Relaxed structures: SnO2

In SnO2, one Sn atom in 8 was replaced by Se or Pd. All runs used one cell of 24 atoms, in which the atoms and the lattice relaxed.

Se substituting for Sn in SnO2 (P42/mnm), 1 in 8, relaxed in HSE06:
{"group": "Imm2", "cell": {"a": 6.715, "b": 12.75, "c": 6.764}, "sites": [["O", "2a", 0, 0, 0.3081], ["O", "2a", 0, 0, 0.697], ["O", "2b", 0, 0.5, 0.2763], ["O", "2b", 0, 0.5, 0.6615], ["O", "4d", 0, 0.2474, 0.3071], ["O", "4d", 0, 0.2508, 0.6947], ["O", "8e", 0.1919, 0.3762, 0.0109], ["O", "8e", 0.1935, 0.1256, 0.9951], ["Se", "2b", 0, 0.5, 0.0173], ["Sn", "2a", 0, 0, 0.0031], ["Sn", "4d", 0, 0.124, 0.5047], ["Sn", "4d", 0, 0.2505, 0.9995], ["Sn", "4d", 0, 0.3726, 0.4964]]}

Se substituting for Sn in SnO2 (P42/mnm), 1 in 8, relaxed in PBEsol:
{"group": "Imm2", "cell": {"a": 6.739, "b": 12.838, "c": 6.759}, "sites": [["O", "2a", 0, 0, 0.3257], ["O", "2a", 0, 0, 0.7152], ["O", "2b", 0, 0.5, 0.3041], ["O", "2b", 0, 0.5, 0.6926], ["O", "4d", 0, 0.2494, 0.3059], ["O", "4d", 0, 0.2517, 0.6933], ["O", "8e", 0.1916, 0.1236, 0.9928], ["O", "8e", 0.1936, 0.3746, 0.0039], ["Se", "2a", 0, 0, 0.9871], ["Sn", "2b", 0, 0.5, 0.998], ["Sn", "4d", 0, 0.1261, 0.5024], ["Sn", "4d", 0, 0.2496, 0.0005], ["Sn", "4d", 0, 0.3758, 0.497]]}

Se substituting for Sn in SnO2 (P42/mnm), 1 in 8, relaxed in r2SCAN:
{"group": "Imm2", "cell": {"a": 6.726, "b": 12.808, "c": 6.761}, "sites": [["O", "2a", 0, 0, 0.3076], ["O", "2a", 0, 0, 0.6966], ["O", "2b", 0, 0.5, 0.2796], ["O", "2b", 0, 0.5, 0.6658], ["O", "4d", 0, 0.2477, 0.3066], ["O", "4d", 0, 0.2507, 0.6947], ["O", "8e", 0.1925, 0.3755, 0.0098], ["O", "8e", 0.1938, 0.1254, 0.9952], ["Se", "2b", 0, 0.5, 0.0166], ["Sn", "2a", 0, 0, 0.0026], ["Sn", "4d", 0, 0.1241, 0.5039], ["Sn", "4d", 0, 0.2502, 0.9995], ["Sn", "4d", 0, 0.373, 0.497]]}

Pd substituting for Sn in SnO2 (P42/mnm), 1 in 8, relaxed in HSE06:
{"group": "Immm", "cell": {"a": 6.671, "b": 6.688, "c": 12.715}, "sites": [["O", "4e", 0.1987, 0.5, 0.5], ["O", "4f", 0.1952, 0.5, 0], ["O", "8l", 0, 0.1897, 0.1212], ["O", "8l", 0, 0.1941, 0.3742], ["O", "8m", 0.1929, 0.5, 0.2487], ["Pd", "2a", 0, 0, 0], ["Sn", "2c", 0, 0, 0.5], ["Sn", "4i", 0, 0, 0.2483], ["Sn", "4j", 0, 0.5, 0.1233], ["Sn", "4j", 0, 0.5, 0.3749]]}

Pd substituting for Sn in SnO2 (P42/mnm), 1 in 8, relaxed in PBEsol:
{"group": "Immm", "cell": {"a": 6.69, "b": 6.704, "c": 12.815}, "sites": [["O", "4e", 0.1984, 0.5, 0.5], ["O", "4f", 0.1951, 0.5, 0], ["O", "8l", 0, 0.1894, 0.1212], ["O", "8l", 0, 0.1938, 0.3742], ["O", "8m", 0.1926, 0.5, 0.2487], ["Pd", "2a", 0, 0, 0], ["Sn", "2c", 0, 0, 0.5], ["Sn", "4i", 0, 0, 0.2483], ["Sn", "4j", 0, 0.5, 0.1232], ["Sn", "4j", 0, 0.5, 0.3749]]}

Pd substituting for Sn in SnO2 (P42/mnm), 1 in 8, relaxed in r2SCAN:
{"group": "Immm", "cell": {"a": 6.684, "b": 6.698, "c": 12.773}, "sites": [["O", "4e", 0.1975, 0.5, 0.5], ["O", "4f", 0.1953, 0.5, 0], ["O", "8l", 0, 0.1905, 0.122], ["O", "8l", 0, 0.1942, 0.3743], ["O", "8m", 0.1931, 0.5, 0.2487], ["Pd", "2a", 0, 0, 0], ["Sn", "2c", 0, 0, 0.5], ["Sn", "4i", 0, 0, 0.2486], ["Sn", "4j", 0, 0.5, 0.1233], ["Sn", "4j", 0, 0.5, 0.3747]]}
